Relaxed structures: In2PAs

One point defect at a time was put into strained In2PAs: P vacancy; In-on-P antisite; As vacancy. The perfect cell has 28 atoms. Its lattice was held, and the atoms relaxed.

A neutral P vacancy in In2PAs (R3m), under +3% of biaxial strain in the (0001) plane ({111} on the underlying cubic axes), 28-atom cell, relaxed in PBE (VASP):
{"group": "R3", "cell": {"a": 11.673, "c": 20.739}, "sites": [["As", "3a", 0, 0, 0.1412], ["As", "9b", 0.0458, 0.235, 0.8077], ["As", "9b", 0.1544, 0.7128, 0.1475], ["In", "3a", 0, 0, 0.0124], ["In", "3a", 0, 0, 0.553], ["In", "9b", 0.0503, 0.2397, 0.1818], ["In", "9b", 0.0521, 0.2574, 0.679], ["In", "9b", 0.1369, 0.7127, 0.5165], ["In", "9b", 0.1436, 0.7091, 0.0175], ["P", "9b", 0.0421, 0.2326, 0.3074], ["P", "9b", 0.1387, 0.7081, 0.6425]]}

A neutral In-on-P antisite in In2PAs (R3m), under +3% of biaxial strain in the (0001) plane ({111} on the underlying cubic axes), 28-atom cell, relaxed in PBE (VASP):
{"group": "R3", "cell": {"a": 11.673, "c": 20.739}, "sites": [["As", "3a", 0, 0, 0.1445], ["As", "9b", 0.0487, 0.2397, 0.8089], ["As", "9b", 0.1374, 0.7156, 0.1456], ["In", "3a", 0, 0, 0.0162], ["In", "3a", 0, 0, 0.497], ["In", "3a", 0, 0, 0.65], ["In", "9b", 0.0423, 0.2344, 0.1888], ["In", "9b", 0.0531, 0.2559, 0.678], ["In", "9b", 0.1383, 0.7078, 0.0149], ["In", "9b", 0.1477, 0.7141, 0.5202], ["P", "9b", 0.0385, 0.2299, 0.313], ["P", "9b", 0.1437, 0.7068, 0.6447]]}

A neutral As vacancy in In2PAs (R3m), under +3% of biaxial strain in the (0001) plane ({111} on the underlying cubic axes), 28-atom cell, relaxed in PBE (VASP):
{"group": "R3", "cell": {"a": 11.673, "c": 20.739}, "sites": [["As", "9b", 0.0481, 0.2387, 0.9513], ["As", "9b", 0.1392, 0.7131, 0.2869], ["In", "3a", 0, 0, 0.1738], ["In", "3a", 0, 0, 0.6616], ["In", "9b", 0.0462, 0.2325, 0.3256], ["In", "9b", 0.0471, 0.2385, 0.8213], ["In", "9b", 0.1406, 0.7126, 0.157], ["In", "9b", 0.146, 0.714, 0.664], ["P", "3a", 0, 0, 0.786], ["P", "9b", 0.0459, 0.2341, 0.4516], ["P", "9b", 0.1463, 0.7143, 0.7896]]}
